Trigonal Nb2TiGeC4 from first principles

Nb2TiGeC4 was modelled from Nb2TiSiC4 (P3m1; itself made from SiC by substitution) by replacing Si by Ge.

Method
The geometry is from r2SCAN (500 eV cutoff) under symmetry constraints. Values from the hybrid HSE06 and PBEsol follow a separate relaxation.

Computing times, on virtual CPUs of a shared AMD EPYC server
Method | k-points | One run
r2SCAN | 12×12×3 | 47 s on 1 CPU
PBEsol | 12×12×3 | 38 s on 1 CPU
HSE06 | 10×10×3 | 46 s on 4 CPUs
HSEsol+SOC | 10×10×3 | 2.2 min on 12 CPUs
One run is the wall time to compute the 8-atom cell from scratch, at fixed geometry with those k-points, plus any analysis of its bands, orbitals and charges, which differs between methods.

The formation energy's elemental references include diamond-cubic C. HSE06 tends to make a metal's bands too wide and its moments too large, so a GGA is often nearer to measurement. The density of states is a broadened average over interpolated bands, and can be 20% or more from the value at the Fermi level itself.

Structure
The crystal is trigonal (P3m1). Its primitive cell in JSON:
{"lattice_angstrom": [[3.3862, 0.0, 0.0], [-1.6931, 2.9326, 0.0], [0.0, 0.0, 10.7766]], "species": ["C", "C", "C", "C", "Ge", "Ti", "Nb", "Nb"], "fractional": [[0.0, 0.0, 0.7568], [0.6667, 0.3333, 0.2427], [0.3333, 0.6667, 0.4956], [0.3333, 0.6667, 0.9957], [0.0, 0.0, 0.9441], [0.3333, 0.6667, 0.1931], [0.6667, 0.3333, 0.4342], [0.3333, 0.6667, 0.6899]]}

Stability
At 0 K, PBEsol finds no imaginary vibration at the zone centre.

Properties
Property | r2SCAN | HSE06 | PBEsol
Formation energy (eV/atom) | −0.009 | 0.062 | 0.143
Volume per atom (Å³) | 13.38 | 13.19 | 13.14
Bulk modulus (GPa) | 184 | n/a | 181
Density of states at E_F (states/eV per atom) | 0.43 | 0.24 | 0.42
Shear modulus (GPa) | 61 | n/a | 47
Debye temperature from elasticity (K) | 469 | n/a | 411

It has no band gap in r2SCAN, and the states at the Fermi level are mainly Nb d and Ti d. It has none in HSE06 or HSEsol+SOC either.